Relaxed structures: PdNi

In PdNi, every Ni atom was replaced by Co or Pt. Each began in the structure of PdNi, and the atoms and the lattice relaxed within its symmetry.

PdNi (P-3m1), spin-polarized, relaxed in PBE (VASP):
{"group": "P-3m1", "cell": {"a": 2.693, "c": 8.522}, "sites": [["Ni", "2d", "1/3", "2/3", 0.3902], ["Pd", "2d", "1/3", "2/3", 0.8598]]}

PdNi (P-3m1), spin-polarized, relaxed in r2SCAN (VASP):
{"group": "P-3m1", "cell": {"a": 2.68, "c": 8.396}, "sites": [["Ni", "2d", "1/3", "2/3", 0.3916], ["Pd", "2d", "1/3", "2/3", 0.8585]]}

PdCo (P-3m1), spin-polarized, relaxed in PBE (VASP):
{"group": "P-3m1", "cell": {"a": 2.684, "c": 8.543}, "sites": [["Co", "2d", "1/3", "2/3", 0.3911], ["Pd", "2d", "1/3", "2/3", 0.8584]]}

PdPt (P-3m1), relaxed in PBE (VASP):
{"group": "P-3m1", "cell": {"a": 2.76, "c": 9.414}, "sites": [["Pd", "2d", "1/3", "2/3", 0.8762], ["Pt", "2d", "1/3", "2/3", 0.3733]]}

PdPt (P-3m1), relaxed in r2SCAN (VASP):
{"group": "P-3m1", "cell": {"a": 2.737, "c": 9.389}, "sites": [["Pd", "2d", "1/3", "2/3", 0.8765], ["Pt", "2d", "1/3", "2/3", 0.373]]}

PdPt (P-3m1), held on the lattice of PdNi, relaxed in PBE (VASP):
{"group": "P-3m1", "cell": {"a": 2.693, "c": 8.522}, "sites": [["Pd", "2d", "1/3", "2/3", 0.8776], ["Pt", "2d", "1/3", "2/3", 0.3721]]}
